Sc2AuAl3 (Pmm2)

Sc2AuAl3 was derived from Sc2ZnAl3 (Pmm2) by replacing Zn by Au.

How was it computed?
We optimised the atoms and lattice with plane-wave r2SCAN in our DFT code, keeping the symmetry. For comparison we relaxed it with PBEsol (our DFT code).

Computing times, on virtual CPUs of a shared AMD EPYC server
Method | k-points | One run
r2SCAN (our DFT code) | 11×8×5 | 66 s on 1 CPU
PBEsol (our DFT code) | 11×8×5 | 38 s on 1 CPU
r2SCAN+SOC (our DFT code) | 11×8×5 | 1.8 min on 6 CPUs
HSE06 (our DFT code) | 9×7×4 | 1.9 min on 2 CPUs
HSE12s (our DFT code) | 9×7×4 | 78 s on 2 CPUs
One run is the wall time to compute the 6-atom cell from scratch, at fixed geometry with those k-points, plus any analysis of its bands, orbitals and charges, which differs between methods.

The plasma energy is the unscreened one, from the bands' slopes on the Fermi surface, which was sampled on a fine grid of its own, and not on the k-mesh. It is not the plasmon's energy, which is shifted by transitions between bands. Among metals that have been measured, Drude fits to optical data mostly come within 10% of such values for simple and noble metals. They are up to about 40% lower for transition metals and their compounds, and lower still for strongly correlated ones. The mean over directions is a root mean square. Spin-orbit coupling can matter with Au: in tests on metals with 5d elements, it lowered the plasma energy by 5% typically and 17% at most. The product ρλ of resistivity and mean free path follows from the Fermi surface alone, which was sampled on a fine grid of its own, and not on the k-mesh. It assumes one mean free path λ for all electrons, and gives neither ρ nor λ by itself. The smaller it is, the less resistivity a thin film's or wire's surfaces add. As a guide to real films it is rough: among metals that have been measured, fits to resistivity against thickness match it for some, and are larger for most, at times tenfold. The mean over directions is a harmonic one. Spin-orbit coupling can matter with Au: in tests on W and Pt, it raised ρλ by 10 to 25%.

What does the calculation predict?
Property | Method and value
Formation energy (eV/atom) | r2SCAN gives −0.650, PBEsol gives −0.614
Volume per atom (Å³) | r2SCAN gives 18.41, PBEsol gives 18.05
Drude plasma energy (mean over directions), in eV | r2SCAN gives 4.15, PBEsol gives 4.05
Resistivity times mean free path, ρλ (mean over directions), in 10⁻¹⁶ Ω m² | r2SCAN gives 14.4, PBEsol gives 14.2

It has no band gap in r2SCAN. It has none in HSE06 or HSE12s either. GAM in the program VASP disagrees on the formation energy, giving −0.376 eV/atom.

What is known of its stability?
At 0 K, PBEsol finds an imaginary vibration in a supercell of 144 atoms, which may only come from too few k-points.

Where are the atoms?
The crystal is orthorhombic, Pmm2 (No. 25), with a = 3.231 Å, b = 4.450 Å, c = 7.680 Å. Its sites are Al 1c (1/2, 0, 0.334), 1d (1/2, 1/2, 0.165), 1d (1/2, 1/2, 0.829); Sc 1a (0, 0, 0.002), 1b (0, 1/2, 0.496); Au 1c (1/2, 0, 0.666).